Relaxed structures from a DFT study of Ga on Bi's site in Bi2Te3 (R-3m)

They can include metastable forms and reference structures, such as a clean host or a free molecule. Learned potentials proposed many of the starting structures, and made any amorphous part.

A periodic cell (Bi19GaTe30), relaxed in DD-RSH-CAM:
50
Lattice="-10.9873 3.8061 0 -2.1975 6.3435 -10.4599 -2.1975 -8.8809 -10.4599" pbc="T T T"
Bi -13.184 -0.018 -18.874
Bi -8.754 -0.004 -18.862
Te -10.986 -1.3 -17.157
Te -6.597 -1.325 -17.102
Te -13.191 2.509 -17.141
Te -8.842 2.452 -17.064
Te -13.136 -2.497 -14.27
Te -4.359 -2.459 -14.29
Te -10.998 1.335 -14.272
Te -6.571 1.357 -14.261
Te -8.729 -2.483 -14.249
Te -13.139 5.164 -14.238
Bi -13.148 0.06 -12.556
Bi -10.961 -3.782 -12.517
Bi -6.573 -3.72 -12.524
Bi -8.749 0.019 -12.478
Bi -4.379 0.034 -12.523
Bi -11.02 3.815 -12.498
Bi -6.615 3.848 -12.525
Bi -13.136 7.643 -12.491
Te -6.613 -1.246 -10.553
Te -8.757 -5.065 -10.462
Te -13.178 -5.031 -10.456
Te -10.976 -1.254 -10.456
Te -8.785 2.549 -10.463
Te -13.139 2.58 -10.536
Te -4.383 2.551 -10.476
Te -10.948 6.364 -10.467
Te -6.555 6.385 -10.461
Te -4.386 -4.507 -10.072
Bi -6.619 1.198 -8.474
Bi -2.176 1.194 -8.502
Bi -2.203 -6.346 -8.386
Bi -8.774 -2.555 -8.438
Bi -11.018 1.269 -8.419
Bi -4.372 5.039 -8.395
Bi -8.748 5.068 -8.396
Ga -4.429 -2.922 -7.835
Te -4.409 -0.356 -6.951
Te -8.812 -0.036 -6.693
Te -6.58 3.719 -6.679
Te -2.2 3.716 -6.689
Te -10.989 3.784 -6.695
Te -2.216 -3.852 -6.593
Te -6.557 -1.196 -3.803
Te -2.148 -1.175 -3.777
Te -8.746 2.602 -3.801
Te -4.329 2.601 -3.839
Bi -6.541 1.298 -2.102
Bi -2.174 1.27 -2.129

A periodic cell (Bi19GaTe30, charge -1, net moment 1 μB), relaxed in DD-RSH-CAM:
50
Lattice="-10.9873 3.8061 0 -2.1975 6.3435 -10.4599 -2.1975 -8.8809 -10.4599" pbc="T T T"
Bi -13.196 -0.02 -18.865
Bi -8.758 0.042 -18.872
Te -10.993 -1.289 -17.133
Te -6.614 -1.302 -17.124
Te -13.198 2.499 -17.14
Te -13.174 -2.486 -14.26
Te -8.768 -2.484 -14.26
Te -4.367 -2.484 -14.278
Te -6.571 1.324 -14.252
Te -10.937 1.317 -14.24
Te -13.187 5.124 -14.238
Te -8.819 5.1 -14.233
Bi -10.987 -3.782 -12.525
Bi -6.577 -3.773 -12.514
Bi -13.154 0.03 -12.529
Bi -8.738 0.009 -12.477
Bi -4.405 0.01 -12.512
Bi -11.049 3.787 -12.456
Bi -6.607 3.847 -12.509
Bi -13.208 7.642 -12.515
Te -2.208 -8.874 -10.461
Te -8.795 -5.07 -10.467
Te -10.987 -1.264 -10.474
Te -6.539 -1.311 -10.455
Te -4.415 2.53 -10.454
Te -6.603 6.349 -10.457
Te -4.389 -4.96 -10.436
Te -2.278 -1.299 -10.418
Te -8.799 2.544 -10.448
Te -11.004 6.343 -10.441
Bi -2.203 -6.323 -8.408
Bi -8.744 -2.559 -8.411
Ga -4.376 -2.583 -8.387
Bi -11.045 1.249 -8.405
Bi -6.606 1.199 -8.397
Bi -2.243 1.196 -8.399
Bi -8.804 5.062 -8.396
Bi -4.406 5.056 -8.401
Te -6.479 -3.773 -6.79
Te -2.333 -3.788 -6.769
Te -4.44 -0.212 -6.764
Te -8.84 -0.059 -6.655
Te -6.616 3.74 -6.664
Te -2.235 3.741 -6.665
Te -11.027 3.753 -6.653
Te -2.186 -1.194 -3.774
Te -8.782 2.58 -3.805
Te -4.379 2.571 -3.801
Bi -6.605 1.273 -2.06
Bi -2.2 1.358 -2.002

A periodic cell (Bi19GaTe30, charge -2), relaxed in DD-RSH-CAM:
50
Lattice="-10.9873 3.8061 0 -2.1975 6.3435 -10.4599 -2.1975 -8.8809 -10.4599" pbc="T T T"
Bi -13.193 -0.027 -18.878
Bi -8.751 0.067 -18.866
Te -10.996 -1.303 -17.145
Te -6.607 -1.293 -17.13
Te -13.19 2.488 -17.144
Te -13.166 -2.478 -14.265
Te -8.766 -2.475 -14.263
Te -4.358 -2.479 -14.275
Te -10.912 1.332 -14.265
Te -6.561 1.315 -14.272
Te -8.801 5.1 -14.251
Te -13.17 5.119 -14.248
Bi -10.984 -3.775 -12.533
Bi -6.567 -3.789 -12.526
Bi -13.13 0.048 -12.533
Bi -8.712 0.012 -12.463
Bi -4.389 0.018 -12.521
Bi -6.602 3.842 -12.525
Bi -13.212 7.645 -12.534
Bi -11.051 3.767 -12.444
Te -8.784 -5.07 -10.472
Te -4.371 -5.037 -10.506
Te -10.979 -1.261 -10.479
Te -6.553 -1.29 -10.472
Te -8.795 2.542 -10.456
Te -4.404 2.533 -10.453
Te -11.005 6.345 -10.455
Te -6.603 6.342 -10.476
Te -2.255 -1.288 -10.442
Ga -4.394 -2.545 -8.452
Bi -2.191 -6.29 -8.381
Bi -8.729 -2.578 -8.401
Bi -11.05 1.229 -8.381
Bi -6.567 1.182 -8.369
Bi -2.276 1.184 -8.365
Bi -8.812 5.057 -8.411
Bi -4.402 5.064 -8.409
Te -6.517 -3.804 -6.738
Te -2.288 -3.817 -6.705
Te -8.822 -0.065 -6.653
Te -6.619 3.754 -6.677
Te -2.229 3.758 -6.667
Te -4.438 -0.102 -6.646
Te -11.036 3.738 -6.648
Te -2.187 -1.22 -3.808
Te -8.776 2.588 -3.813
Te -4.38 2.583 -3.804
Bi -6.609 1.25 -2.067
Bi -2.203 1.367 -1.993
Te -0.003 0.004 -0.016
